Relaxed structures: WSSe

Biaxial strain was applied to a sheet of WSSe in its plane. Positive strain is tensile. Only the atoms relaxed in the strained cells.

A sheet of WSSe, -2% biaxial strain in its plane, relaxed in PBEsol (GPAW):
3
Lattice="3.1427 0 0 -1.5714 2.7217 0 0 0 16.2615" pbc="T T F"
Se 1.571 0.907 6.485
W 0 1.814 8.218
S 1.571 0.907 9.778

A sheet of WSSe, -2% biaxial strain in its plane, relaxed in r2SCAN (VASP):
3
Lattice="3.1832 0 0 -1.5916 2.7568 0 0 0 16.2615" pbc="T T F"
Se 1.592 0.919 6.497
W 0 1.838 8.218
S 1.592 0.919 9.766

A sheet of WSSe, -2% biaxial strain in its plane, relaxed in PBE (SIESTA):
3
Lattice="3.2054 0 0 -1.6027 2.7759 0 0 0 16.2615" pbc="T T F"
Se 1.603 0.925 6.46
W 0 1.851 8.228
S 1.603 0.925 9.793

A sheet of WSSe, -1% biaxial strain in its plane, relaxed in PBEsol (GPAW):
3
Lattice="3.1748 0 0 -1.5874 2.7494 0 0 0 16.2615" pbc="T T F"
Se 1.587 0.916 6.498
W 0 1.833 8.218
S 1.587 0.916 9.765

A sheet of WSSe, -1% biaxial strain in its plane, relaxed in r2SCAN (VASP):
3
Lattice="3.2157 0 0 -1.6079 2.7849 0 0 0 16.2615" pbc="T T F"
Se 1.608 0.928 6.509
W 0 1.857 8.217
S 1.608 0.928 9.755

A sheet of WSSe, -1% biaxial strain in its plane, relaxed in PBE (SIESTA):
3
Lattice="3.2381 0 0 -1.619 2.8043 0 0 0 16.2615" pbc="T T F"
Se 1.619 0.935 6.472
W 0 1.87 8.228
S 1.619 0.935 9.781

A sheet of WSSe, +1% biaxial strain in its plane, relaxed in PBEsol (GPAW):
3
Lattice="3.2389 0 0 -1.6195 2.805 0 0 0 16.2615" pbc="T T F"
Se 1.619 0.935 6.522
W 0 1.87 8.218
S 1.619 0.935 9.741

A sheet of WSSe, +1% biaxial strain in its plane, relaxed in r2SCAN (VASP):
3
Lattice="3.2807 0 0 -1.6403 2.8412 0 0 0 16.2615" pbc="T T F"
Se 1.64 0.947 6.532
W 0 1.894 8.217
S 1.64 0.947 9.732

A sheet of WSSe, +1% biaxial strain in its plane, relaxed in PBE (SIESTA):
3
Lattice="3.3035 0 0 -1.6517 2.8609 0 0 0 16.2615" pbc="T T F"
Se 1.652 0.954 6.495
W 0 1.907 8.228
S 1.652 0.954 9.758

A sheet of WSSe, +2% biaxial strain in its plane, relaxed in PBEsol (GPAW):
3
Lattice="3.271 0 0 -1.6355 2.8328 0 0 0 16.2615" pbc="T T F"
Se 1.635 0.944 6.534
W 0 1.889 8.218
S 1.635 0.944 9.73

A sheet of WSSe, +2% biaxial strain in its plane, relaxed in r2SCAN (VASP):
3
Lattice="3.3132 0 0 -1.6566 2.8693 0 0 0 16.2615" pbc="T T F"
Se 1.657 0.956 6.543
W 0 1.913 8.217
S 1.657 0.956 9.721
